Relaxed structures: GaAl5As6

One point defect at a time was put into GaAl5As6: Al vacancy (site 3 of 3); Ga-on-Al antisite (site 3 of 3); H interstitial. The perfect cell has 24 atoms. Its lattice was held, and the atoms relaxed.

A neutral Al vacancy (site 3 of 3) in GaAl5As6 (Pmm2), 24-atom cell, relaxed in PBEsol (VASP):
23
Lattice="-4.0195 0 -5.6689 4.0195 0 -5.6689 0 -12.0581 0" pbc="T T T"
As -0.012 -7.998 -9.941
As -0.01 -0.036 -9.939
As 0.111 -4.03 -9.798
Al -2.01 -8.013 -8.493
Al 2.01 -7.901 -8.492
Al -2.01 -4.025 -8.498
Al 2.01 -0.134 -8.486
Al -2.01 -0.026 -8.497
As 2.01 -5.696 -7.202
As 2.01 -2.33 -7.202
As -2.01 -10.05 -7.093
As 2.01 -10.044 -7.129
As -2.01 -6.018 -7.052
As -2.01 -2.024 -7.059
Al 0.004 -10.048 -5.667
Al 4.015 -10.048 -5.667
Ga 0.034 -5.941 -5.667
Ga 3.985 -5.941 -5.667
Al 0.032 -2.095 -5.673
Al 3.987 -2.095 -5.673
As 0.012 -7.998 -4.272
As 0.01 -0.036 -4.27
As -0.111 -4.03 -4.13

A neutral Ga-on-Al antisite (site 3 of 3) in GaAl5As6 (Pmm2), 24-atom cell, relaxed in PBEsol (VASP):
24
Lattice="-4.0195 0 -5.6689 4.0195 0 -5.6689 0 -12.0581 0" pbc="T T T"
As -0.001 -8.035 -9.92
As 0.001 -4.022 -9.917
As 0 0 -9.922
Al -2.01 -4.024 -8.499
As -2.01 -10.048 -7.088
As 2.01 -10.048 -7.089
As -2.01 -6.03 -7.082
As 2.01 -6.026 -7.082
As -2.01 -2.01 -7.088
As 2.01 -2.015 -7.086
Al 0 -10.045 -5.671
Ga -4.019 -6.025 -5.667
Ga -0.001 -6.025 -5.667
Al -0.002 -2.014 -5.671
As 0.001 -8.035 -4.252
As 0 0 -4.253
As -0.001 -4.022 -4.248
Al -2.01 -8.034 -2.837
Al 2.01 -8.036 -2.835
Ga -2.01 -4.025 -2.834
Al -2.01 -0.003 -2.836
Al 2.01 0 -2.837
Al 0 -10.045 -0.002
Al 0.002 -2.014 -0.002

A neutral H interstitial in GaAl5As6 (Pmm2), 24-atom cell, relaxed in PBEsol (VASP):
25
Lattice="-4.0195 0 -5.6689 4.0195 0 -5.6689 0 -12.0581 0" pbc="T T T"
Al 0.008 -10.167 -11.325
As -0.009 -8.059 -9.973
As -0.024 -3.918 -10.047
As 0.239 -12.052 -9.743
Al -1.998 -8.062 -8.515
Al 1.964 -8.046 -8.503
Al 1.917 -4.108 -8.547
Al -1.894 -0.029 -8.522
As -2.028 -10.073 -7.107
As 1.97 -6.065 -7.074
As -2.027 -6.049 -7.107
As -2.015 -2.052 -7.132
As 1.97 -9.992 -7.022
As 1.902 -2.193 -7.049
Al -0.053 -10.069 -5.653
Ga -0.039 -6.063 -5.656
Ga 4.002 -6.001 -5.663
Al -0.078 -2.071 -5.642
As 0.098 -0.04 -4.275
As -0.028 -8.062 -4.229
As -0.039 -4.076 -4.22
Al 2.041 -4.052 -2.879
Al -1.6 -0.063 -2.492
H -0.215 -0.128 -1.243
Al -0.034 -1.733 -0.141
